Crystal record: Y6Ru4AgAu (I4/mmm)

Y6Ru4AgAu was built from Y3Ru2Au (P4/mmm) by replacing 50% of the Au by Ag in an ordered pattern.

Method
Structure relaxed by r2SCAN in a DFT program. Relaxed separately: the hybrid HSE06, PBEsol and the machine-learned potential PET-OMAD-S.

Computing times, on virtual CPUs of a shared AMD EPYC server
Method | k-points | One run
r2SCAN | 7×7×7 | 78 s on 1 CPU
PBEsol | 7×7×7 | 62 s on 1 CPU
r2SCAN+SOC | 7×7×7 | 1.8 min on 4 CPUs
HSE06 | 7×7×7 | 68 s on 16 CPUs
PET-OMAD-S | n/a | under 1 s on 1 CPU
One run is the wall time to compute the 12-atom cell from scratch, at fixed geometry with those k-points, plus any analysis of its bands, orbitals and charges, which differs between methods.

HSE06 tends to make a metal's bands too wide and its moments too large, so a GGA is often nearer to measurement. The density of states is a broadened average over interpolated bands, and can be 20% or more from the value at the Fermi level itself.

Structure
The crystal is tetragonal (I4/mmm). Its primitive cell in extended XYZ format, in Å:
12
Lattice="-3.4365 0 -3.4365 -3.4365 0 3.4365 3.4365 10.5736 0" pbc="T T T"
Y 0 0 0
Y -3.436 0 0
Y 0 3.329 0
Y -3.436 3.329 0
Y 0 7.245 0
Y -3.436 7.245 0
Ru -1.718 1.746 1.718
Ru -1.718 1.736 -1.718
Ru -1.718 8.827 1.718
Ru -1.718 8.838 -1.718
Ag -1.718 5.287 1.718
Au -1.718 5.287 -1.718

Stability
At 0 K, r2SCAN finds no imaginary vibration at the zone centre.

Properties
Property | r2SCAN | HSE06 | PBEsol | PET-OMAD-S
Formation energy (eV/atom) | −0.486 | −0.555 | −0.416 | −0.417
Volume per atom (Å³) | 20.81 | 20.78 | 20.14 | 20.16
Bulk modulus (GPa) | n/a | 100 | 107 | 97
Density of states within 0.4 eV of E_F (states/eV per atom) | 0.48 | 0.40 | 0.52 | n/a
Shear modulus (GPa) | n/a | 46 | n/a | 37
Debye temperature from elasticity (K) | n/a | 284 | n/a | 256

It has no band gap in r2SCAN, and the states at the Fermi level are mainly Y d and Ru d. It has none in HSE06 either.